Ca2IrZnC (P4/mmm)

This crystal was modelled from Ca2IrAgC (P4/mmm) by replacing Ag by Zn.

Our DFT code relaxed the cell in r2SCAN, with our DFT code's soft PAW datasets, plane waves to 500 eV, Gaussian smearing of 0.1 eV. A copy was also relaxed with the hybrid HSE06 (our DFT code), PBEsol (our DFT code) and the machine-learned potential PET-OMat-S.

Computing times, on virtual CPUs of a shared AMD EPYC server
Method | k-points | One run
r2SCAN (our DFT code) | 7×7×9 | 37 s on 1 CPU
r2SCAN (GPAW) | 7×7×9 | not given
PBEsol (our DFT code) | 7×7×9 | 22 s on 1 CPU
HSE06 (our DFT code) | 6×6×7 | 54 s on 2 CPUs
HSEsol (our DFT code) | 6×6×7 | 57 s on 2 CPUs
PET-OMat-S | n/a | under 1 s on 1 CPU
One run is the wall time to compute the 5-atom cell from scratch, at fixed geometry with those k-points, plus any analysis of its bands, orbitals and charges, which differs between methods.

A machine-learned potential finds that this structure, once disturbed, distorts and gains at least 34 meV per atom. The formation energy's elemental references include diamond-cubic C. HSE06 tends to make a metal's bands too wide and its moments too large, so a GGA is often nearer to measurement. The density of states is a broadened average over interpolated bands, and can be 20% or more from the value at the Fermi level itself.

The crystal is tetragonal (P4/mmm). Its primitive cell in extended XYZ format, in Å:
5
Lattice="5.088 0 0 0 5.088 0 0 0 3.8353" pbc="T T T"
C 0 0 1.918
Ca 0 2.544 1.918
Ca 2.544 0 1.918
Zn 2.544 2.544 0
Ir 0 0 0

Property | r2SCAN | HSE06 | PBEsol | PET-OMat-S
Formation energy (eV/atom) | −0.350 | −0.290 | −0.246 | −0.292
Volume per atom (Å³) | 19.86 | 20.07 | 19.33 | 20.19
Bulk modulus (GPa) | n/a | 79 | 82 | 73
Density of states at E_F (states/eV per atom) | 0.42 | 0.31 | 0.45 | n/a
Shear modulus (GPa) | n/a | 46 | 47 | 41
Debye temperature from elasticity (K) | n/a | 344 | 344 | 324
Highest phonon at Γ (cm⁻¹) | n/a | 760 | n/a | 763

It has no band gap in r2SCAN. It has none in HSE06 or HSEsol either.

At 0 K, SOGGA in the program VASP finds it unstable, with imaginary vibration at the zone centre (down to 30i cm⁻¹).